Mg2CdZnTe4 (I-42m)

Mg2CdZnTe4 was derived from Mg2CdZnTe4 (P-4m2; itself made from MgCdTe2 by substitution) by rearranging the Mg and Zn atoms into a pattern of space group I-42m.

HSE06: hybrid DFT (VASP), gave the structure
r2SCAN: meta-GGA DFT (VASP), relaxed for itself
PET-OMat-S+D3(BJ): machine-learned potential, relaxed for itself

Computing times, on virtual CPUs of a shared Intel Xeon server
Method | k-points | One run
HSE06 (VASP) | 3×3×3 | 9 min on 16 CPUs
r2SCAN (VASP) | 4×4×4 | 3.2 min on 8 CPUs
SCAN+rVV10 (VASP) | 4×4×4 | 9.6 min on 4 CPUs
DD-RSH-CAM (VASP) | 2×2×2 | 3.8 min on 4 CPUs
PET-OMat-S+D3(BJ) | n/a | under 1 s on 1 CPU
One run is the wall time to compute the 16-atom cell from scratch, at fixed geometry with those k-points, plus any analysis of its bands, orbitals and charges, which differs between methods. One run of DD-RSH-CAM (VASP) leaves out the run for its permittivity. Semilocal runs correct the energies, forces and stresses of HSE06 (VASP) for a coarse k-mesh, and a single run's time leaves them out.

Spin-orbit coupling is left out of the properties listed below, though the crystal holds Te. The HSE06 k-mesh is coarse, which can put its gap about 0.05 eV off.

The crystal is tetragonal (I-42m). Its primitive cell in extended XYZ format, in Å:
16
Lattice="-4.5335 4.5335 0 -4.5335 -4.5335 0 4.5335 0 12.7892" pbc="T T T"
Mg -2.267 -2.267 3.143
Mg -2.267 -2.267 9.646
Mg 0 0 0
Mg -4.534 0 0
Zn -2.267 2.267 3.192
Zn -2.267 2.267 9.597
Cd 0 0 6.395
Cd -4.534 0 6.395
Te -4.621 -2.267 1.627
Te -4.446 2.267 1.627
Te -6.8 -0.055 4.698
Te -2.267 0.055 4.698
Te -0.055 2.267 8.091
Te 0.055 -2.267 8.091
Te 2.267 -0.087 11.162
Te -2.267 0.087 11.162

At 0 K, PET-OMat-S+D3(BJ) finds no imaginary vibration in a supercell of 64 atoms.

Band gap (eV): HSE06 gives 2.42, r2SCAN gives 2.13
Formation energy (eV/atom): HSE06 gives −0.808, r2SCAN gives −0.801, PET-OMat-S+D3(BJ) gives −0.580
Volume per atom (Å³): HSE06 gives 32.86, r2SCAN gives 32.74, PET-OMat-S+D3(BJ) gives 32.17
Bulk modulus (GPa): PET-OMat-S+D3(BJ) gives 40

In HSE06 the gap is direct in this ordered cell; the valence edge is mainly Te p.